Relaxed structures: W4Se5Te3

In W4Se5Te3, one Se atom in 10 (site 4 of 5) was replaced by P, Cl or Sb. All runs used one cell of 24 atoms, in which the atoms and the lattice relaxed.

P substituting for Se (site 4 of 5) in W4Se5Te3 (Cm), 1 in 10, relaxed in PBE+D3(BJ):
24
Lattice="5.8029 3.3662 -0.0337 -5.8029 3.3663 0.0338 2.5756 -1.683 13.0809" pbc="T T T"
Te -3.987 3.366 1.496
Te 1.813 3.366 1.502
Se -1.081 1.672 1.756
Se -1.081 5.06 1.756
W 0.861 1.654 3.407
W -2.043 3.367 3.411
W 3.779 3.366 3.382
W 0.86 5.078 3.407
P 1.851 0 4.855
Se 4.738 1.678 5.021
Se 1.825 3.366 5.004
Se -1.065 1.688 5.054
Te -2.184 3.365 7.863
Te 3.649 3.367 7.855
Se 0.737 1.68 8.108
Se 0.736 5.054 8.107
W 1.706 -0.001 9.743
W 4.625 1.674 9.73
W 1.703 3.368 9.736
W -1.178 1.693 9.765
Se 3.648 0.001 11.367
Se 3.652 3.365 11.356
Te 6.571 1.682 11.629
Te 0.771 1.686 11.661

Cl substituting for Se (site 4 of 5) in W4Se5Te3 (Cm), 1 in 10, relaxed in PBE+D3(BJ):
24
Lattice="5.7932 3.346 -0.007 -5.7931 3.3458 0.0035 2.6385 -1.68 13.295" pbc="T T T"
Te -3.943 3.344 1.519
Te 1.83 3.341 1.499
Se -1.057 1.677 1.695
Se -1.054 5.012 1.704
W 0.792 1.687 3.398
W -1.925 3.34 3.395
W 3.822 3.352 3.387
W 0.806 5.001 3.396
Cl 1.86 0.001 4.903
Se 1.841 3.343 5.017
Se -1.069 1.662 5.107
Se 4.726 1.684 5.092
Te 3.7 3.339 8.048
Te -2.099 3.339 8.051
Se 0.792 1.666 8.301
Se 0.792 5.012 8.297
W 1.757 -0.007 9.945
W 1.76 3.341 9.94
W -1.126 1.666 9.959
W 4.668 1.668 9.954
Se 3.687 -0.005 11.586
Se 3.688 3.341 11.586
Te 0.811 1.67 11.862
Te 6.605 1.668 11.857

Sb substituting for Se (site 4 of 5) in W4Se5Te3 (Cm), 1 in 10, relaxed in PBE+D3(BJ):
24
Lattice="5.8321 3.3827 0.0225 -5.8323 3.383 -0.0224 2.7212 -1.6913 13.1809" pbc="T T T"
Te -4.014 3.385 1.509
Te 1.833 3.384 1.474
Se -1.095 1.68 1.702
Se -1.096 5.087 1.702
W 0.816 1.722 3.372
W -2.025 3.383 3.353
W 3.784 3.384 3.388
W 0.817 5.047 3.371
Se -1.108 1.696 5.009
Se 4.723 1.688 5.03
Se 1.818 3.384 4.996
Sb 1.804 0.001 5.239
Te -2.003 3.382 7.935
Te 3.827 3.382 7.951
Se 0.907 1.684 8.198
Se 0.907 5.08 8.198
W 1.871 0 9.828
W -1.034 1.688 9.825
W 4.798 1.693 9.848
W 1.865 3.381 9.824
Se 3.808 -0.002 11.466
Se 3.801 3.382 11.464
Te 0.907 1.69 11.735
Te 6.742 1.691 11.754
